Computed properties of WTi2ReS8 (P-6m2)

This crystal was modelled from WMo2ReS8 (P-6m2; itself made from MoS2 by substitution) by replacing Mo by Ti.

How was it computed?
PBE+D3(BJ): plane-wave DFT (GPAW), gave the structure

Computing times, on virtual CPUs of a shared server
Method | k-points | One run
PBE+D3(BJ) (GPAW) | 12×12×2 | 7 min on 8 CPUs
One run is the wall time to compute the 12-atom cell from scratch, at fixed geometry with those k-points, plus any analysis of its bands, orbitals and charges, which differs between methods.

A machine-learned potential finds that this structure, once disturbed, distorts and gains at least 10 meV per atom. The density of states is a broadened average over interpolated bands, and can be 20% or more from the value at the Fermi level itself. The orbitals' densities at the program's own Fermi level add up to more than the PBE+D3(BJ) density of states. Two such values in three are over 10% too low, and some by half. The formation energy's elemental references include the S8 molecule. The spins were started parallel, and another order may lie lower.

What does the calculation predict?
Property | PBE+D3(BJ)
Formation energy (eV/atom) | −0.986
Spin moment per atom (μB) | 0.04
Volume per atom (Å³) | 17.65
Density of states within 0.4 eV of E_F (states/eV per atom) | 0.37

It has no band gap in PBE+D3(BJ), and the states at the Fermi level are mainly Re d and Ti d.

Where are the atoms?
Hexagonal, P-6m2 (No. 187), with a = 3.233 Å, c = 23.402 Å
S 2i (2/3, 1/3, 0.1807), 2h (1/3, 2/3, 0.0640), 2i (2/3, 1/3, 0.3108), 2h (1/3, 2/3, 0.4340)
Ti 2h (1/3, 2/3, 0.2464)
W 1f (2/3, 1/3, 1/2)
Re 1e (2/3, 1/3, 0)